Relaxed structures: ZnWSe4

In ZnWSe4, every W atom was replaced by Mo or Te. Each began in the structure of ZnWSe4, and the atoms and the lattice relaxed within its symmetry.

ZnWSe4 (P2/c), relaxed in AM05 (SIESTA):
{"group": "P2/c", "cell": {"a": 5.711, "b": 7.584, "c": 6.243, "beta": 90.63}, "sites": [["Se", "4g", 0.2387, 0.1178, 0.0981], ["Se", "4g", 0.2599, 0.4098, 0.5682], ["W", "2f", 0.5, 0.3286, 0.25], ["Zn", "2e", 0, 0.1776, 0.75]]}

ZnMoSe4 (P2/c), unstable to distortion according to a learned potential, relaxed in AM05 (SIESTA):
{"group": "P2/c", "cell": {"a": 5.612, "b": 7.626, "c": 6.253, "beta": 90.29}, "sites": [["Mo", "2f", 0.5, 0.3293, 0.25], ["Se", "4g", 0.2384, 0.118, 0.4025], ["Se", "4g", 0.2549, 0.4122, 0.9299], ["Zn", "2e", 0, 0.172, 0.75]]}

ZnTeSe4 (P2/c), unstable to distortion according to a learned potential, relaxed in AM05 (SIESTA):
{"group": "P2/c", "cell": {"a": 5.555, "b": 9.223, "c": 6.853, "beta": 103.71}, "sites": [["Se", "4g", 0.193, 0.4346, 0.5481], ["Se", "4g", 0.2407, 0.0994, 0.0158], ["Te", "2f", 0.5, 0.2912, 0.25], ["Zn", "2e", 0, 0.2588, 0.75]]}
